Computed properties of Ta2V2TiC5 (I4/mmm)

This crystal was built from Ta2W2TiC5 (I4/mmm; itself made from TaC by substitution) by replacing W by V.

Structure relaxed by r2SCAN in the program VASP. Relaxed separately: PBEsol (VASP) and the machine-learned potential SevenNet-l3i5.

Computing times, on virtual CPUs of a shared Intel Xeon server
Method | k-points | One run
r2SCAN (VASP) | 9×9×9 | 3.8 min on 2 CPUs
PBEsol (VASP) | 9×9×9 | 4.1 min on 1 CPU
LAK (VASP) | 9×9×9 | 9.8 min on 1 CPU
SevenNet-l3i5 | n/a | 1.2 s on 1 CPU
One run is the wall time to compute the 10-atom cell from scratch, at fixed geometry with those k-points, plus any analysis of its bands, orbitals and charges, which differs between methods.

The formation energy's elemental references include diamond-cubic C. The density of states is a broadened average over interpolated bands, and can be 20% or more from the value at the Fermi level itself.

The crystal is tetragonal (I4/mmm). Its primitive cell in extended XYZ format, in Å:
10
Lattice="0 -3.0737 0 -3.0737 0 0 1.5369 -1.5369 -10.7919" pbc="T T T"
C 0 -3.074 -4.255
C -1.537 -1.537 -2.094
C 0 0 0
C 0 -3.074 -8.698
C -1.537 -1.537 -6.537
Ti -1.537 -1.537 0
Ta 0 -3.074 -6.57
Ta -1.537 -1.537 -4.222
V 0 -3.074 -2.04
V -1.537 -1.537 -8.752

Property | r2SCAN | PBEsol | SevenNet-l3i5
Formation energy (eV/atom) | −0.701 | −0.622 | −0.586
Volume per atom (Å³) | 10.20 | 9.99 | 10.30
Bulk modulus (GPa) | n/a | n/a | 309
Density of states at E_F (states/eV per atom) | 0.48 | 0.48 | n/a

It has no band gap in r2SCAN.

At 0 K, SevenNet-l3i5 finds no imaginary vibration in a supercell of 40 atoms.